Relaxed structures: Ti11MoSe16

A second Mo atom was put on Ti sites at different distances from the first, in Mo-doped Ti3Se4. All runs used one cell of 28 atoms, in which the atoms and the lattice relaxed.

Ti11MoSe16 (Pm), relaxed in r2SCAN:
{"group": "Pm", "cell": {"a": 9.76, "b": 7.167, "c": 9.866, "beta": 119.24}, "sites": [["Mo", "1b", 0.8774, 0.5, 0.5033], ["Se", "1a", 0.3273, 0, 0.664], ["Se", "1a", 0.3508, 0, 0.0505], ["Se", "1a", 0.6966, 0, 0.649], ["Se", "1a", 0.9545, 0, 0.3051], ["Se", "1b", 0.3315, 0.5, 0.6691], ["Se", "1b", 0.3516, 0.5, 0.0497], ["Se", "1b", 0.6979, 0.5, 0.6446], ["Se", "1b", 0.9554, 0.5, 0.2902], ["Se", "2c", 0.0445, 0.2496, 0.7006], ["Se", "2c", 0.3056, 0.2506, 0.3561], ["Se", "2c", 0.6486, 0.2503, 0.9499], ["Se", "2c", 0.669, 0.2482, 0.3313], ["Ti", "1a", 0.4913, 0, 0.3596], ["Ti", "1a", 0.6436, 0, 0.1307], ["Ti", "1a", 0.8712, 0, 0.5142], ["Ti", "1b", 0.4942, 0.5, 0.3562], ["Ti", "1b", 0.645, 0.5, 0.1346], ["Ti", "2c", 0.1199, 0.2617, 0.4889], ["Ti", "2c", 0.3572, 0.249, 0.8694], ["Ti", "2c", 0.5111, 0.251, 0.6434]]}

Ti11MoSe16 (Pm), relaxed in PBEsol:
{"group": "Pm", "cell": {"a": 9.689, "b": 6.985, "c": 9.787, "beta": 119.48}, "sites": [["Mo", "1b", 0.8754, 0.5, 0.5043], ["Se", "1a", 0.329, 0, 0.6648], ["Se", "1a", 0.3497, 0, 0.0539], ["Se", "1a", 0.7023, 0, 0.6503], ["Se", "1a", 0.9502, 0, 0.3003], ["Se", "1b", 0.333, 0.5, 0.6696], ["Se", "1b", 0.3501, 0.5, 0.0531], ["Se", "1b", 0.7036, 0.5, 0.6472], ["Se", "1b", 0.9519, 0.5, 0.2899], ["Se", "2c", 0.0487, 0.2492, 0.704], ["Se", "2c", 0.2992, 0.2503, 0.3534], ["Se", "2c", 0.6503, 0.2503, 0.9464], ["Se", "2c", 0.6668, 0.2488, 0.3303], ["Ti", "1a", 0.491, 0, 0.3621], ["Ti", "1a", 0.6411, 0, 0.1283], ["Ti", "1a", 0.8712, 0, 0.5122], ["Ti", "1b", 0.4928, 0.5, 0.3602], ["Ti", "1b", 0.6421, 0.5, 0.1306], ["Ti", "2c", 0.1218, 0.2587, 0.4903], ["Ti", "2c", 0.3604, 0.249, 0.8724], ["Ti", "2c", 0.5111, 0.251, 0.6399]]}

Ti5MoSe8 (P-1), close pair, relaxed in r2SCAN:
{"group": "P-1", "cell": {"a": 7.126, "b": 9.68, "c": 9.885, "alpha": 61.41, "beta": 89.82, "gamma": 89.89}, "sites": [["Mo", "2i", 0.3875, 0.8831, 0.4945], ["Se", "2i", 0.1235, 0.0404, 0.304], ["Se", "2i", 0.1241, 0.6749, 0.6655], ["Se", "2i", 0.1249, 0.6487, 0.0525], ["Se", "2i", 0.1274, 0.3048, 0.6446], ["Se", "2i", 0.3736, 0.3327, 0.3273], ["Se", "2i", 0.3754, 0.3486, 0.9484], ["Se", "2i", 0.3757, 0.697, 0.3579], ["Se", "2i", 0.3792, 0.9528, 0.7127], ["Ti", "2i", 0.1249, 0.3562, 0.1285], ["Ti", "2i", 0.1258, 0.5098, 0.3595], ["Ti", "2i", 0.1459, 0.1178, 0.514], ["Ti", "2i", 0.3754, 0.6392, 0.8724], ["Ti", "2i", 0.3756, 0.4935, 0.6426]]}

Ti5MoSe8 (P-1), close pair, relaxed in PBEsol:
{"group": "P-1", "cell": {"a": 6.954, "b": 9.609, "c": 9.804, "alpha": 61.06, "beta": 89.9, "gamma": 89.94}, "sites": [["Mo", "2i", 0.3865, 0.8816, 0.9943], ["Se", "2i", 0.1239, 0.0448, 0.7999], ["Se", "2i", 0.1243, 0.6728, 0.1662], ["Se", "2i", 0.1251, 0.6502, 0.5559], ["Se", "2i", 0.1266, 0.2985, 0.1472], ["Se", "2i", 0.3742, 0.3345, 0.8266], ["Se", "2i", 0.3752, 0.3474, 0.4451], ["Se", "2i", 0.3759, 0.7034, 0.8546], ["Se", "2i", 0.3768, 0.9502, 0.2136], ["Ti", "2i", 0.1246, 0.3589, 0.626], ["Ti", "2i", 0.126, 0.5097, 0.8626], ["Ti", "2i", 0.1414, 0.1205, 0.0121], ["Ti", "2i", 0.3751, 0.637, 0.375], ["Ti", "2i", 0.3756, 0.4926, 0.1386]]}

Ti5MoSe8 (Pm), middle pair, relaxed in r2SCAN:
{"group": "Pm", "cell": {"a": 9.696, "b": 3.555, "c": 9.888, "beta": 118.7}, "sites": [["Mo", "1a", 0.8805, 0, 0.5076], ["Se", "1a", 0.3261, 0, 0.6665], ["Se", "1a", 0.3517, 0, 0.0516], ["Se", "1a", 0.6976, 0, 0.6447], ["Se", "1a", 0.9566, 0, 0.2921], ["Se", "1b", 0.0413, 0.5, 0.707], ["Se", "1b", 0.3069, 0.5, 0.3597], ["Se", "1b", 0.65, 0.5, 0.9474], ["Se", "1b", 0.6695, 0.5, 0.3286], ["Ti", "1a", 0.4943, 0, 0.3578], ["Ti", "1a", 0.6462, 0, 0.1319], ["Ti", "1b", 0.1069, 0.5, 0.4902], ["Ti", "1b", 0.3601, 0.5, 0.8715], ["Ti", "1b", 0.5123, 0.5, 0.6433]]}

Ti5MoSe8 (Pm), middle pair, relaxed in PBEsol:
{"group": "Pm", "cell": {"a": 9.609, "b": 3.477, "c": 9.802, "beta": 119.1}, "sites": [["Mo", "1a", 0.878, 0, 0.5069], ["Se", "1a", 0.3282, 0, 0.6671], ["Se", "1a", 0.3496, 0, 0.0545], ["Se", "1a", 0.7042, 0, 0.6477], ["Se", "1a", 0.954, 0, 0.2907], ["Se", "1b", 0.0448, 0.5, 0.7087], ["Se", "1b", 0.2994, 0.5, 0.3562], ["Se", "1b", 0.652, 0.5, 0.9446], ["Se", "1b", 0.6668, 0.5, 0.3277], ["Ti", "1a", 0.4931, 0, 0.3617], ["Ti", "1a", 0.6436, 0, 0.129], ["Ti", "1b", 0.1112, 0.5, 0.4911], ["Ti", "1b", 0.3625, 0.5, 0.8743], ["Ti", "1b", 0.5126, 0.5, 0.6398]]}

Ti5MoSe8 (P1), far pair, relaxed in r2SCAN:
28
Lattice="0.0021 -0.006 -7.1022 9.9381 0.0261 -0.0029 -4.9925 -8.4759 -0.0058" pbc="T T T"
Ti -0.821 -7.356 -6.351
Ti 1.954 -5.325 -6.313
Se 1.632 -8.046 -6.236
Se -3.007 -5.948 -6.216
Ti -1.178 -4.168 -6.205
Se 1.202 -2.91 -6.214
Se 4.977 -2.795 -6.221
Ti 3.033 -3.007 -4.5
Se 0.043 -5.671 -4.439
Se 3.695 -5.467 -4.449
Ti 6.109 -4.325 -4.435
Se 7.918 -2.52 -4.444
Se 3.241 -0.344 -4.44
Ti 5.664 -1.009 -4.333
Se 1.827 -8.049 -2.661
Ti -1.134 -4.146 -2.688
Se 1.26 -2.903 -2.684
Se 4.924 -2.85 -2.673
Mo -0.66 -7.475 -2.551
Se -2.931 -5.94 -2.64
Ti 1.941 -5.335 -2.565
Ti 5.625 -1.004 -0.996
Se 3.774 -5.651 -0.891
Se 0.016 -5.588 -0.897
Ti 6.077 -4.318 -0.892
Mo 3.035 -3.214 -0.86
Se 7.904 -2.539 -0.898
Se 3.149 -0.48 -0.861

Ti5MoSe8 (P1), far pair, relaxed in PBEsol:
28
Lattice="0.002 -0.0051 -6.9372 9.8285 0.0129 -0.0028 -4.9264 -8.392 -0.0047" pbc="T T T"
Ti -0.769 -7.311 -6.175
Se 1.684 -7.943 -6.085
Se -2.946 -5.926 -6.074
Ti 1.922 -5.301 -6.141
Ti -1.169 -4.118 -6.061
Se 1.191 -2.893 -6.069
Se 4.92 -2.783 -6.074
Se 0.04 -5.609 -4.339
Se 3.703 -5.44 -4.34
Ti 6.064 -4.297 -4.331
Ti 3.013 -3.006 -4.337
Se 7.823 -2.467 -4.341
Ti 5.592 -1.01 -4.27
Se 3.165 -0.383 -4.34
Se 1.808 -7.953 -2.599
Se -2.901 -5.934 -2.582
Ti -1.154 -4.114 -2.619
Se 1.19 -2.879 -2.621
Se 4.904 -2.819 -2.611
Mo -0.664 -7.372 -2.521
Ti 1.909 -5.295 -2.534
Se 3.751 -5.574 -0.873
Se 0.015 -5.536 -0.87
Ti 6.045 -4.284 -0.876
Mo 3.02 -3.152 -0.881
Se 7.819 -2.475 -0.872
Ti 5.575 -1.015 -0.938
Se 3.105 -0.49 -0.852
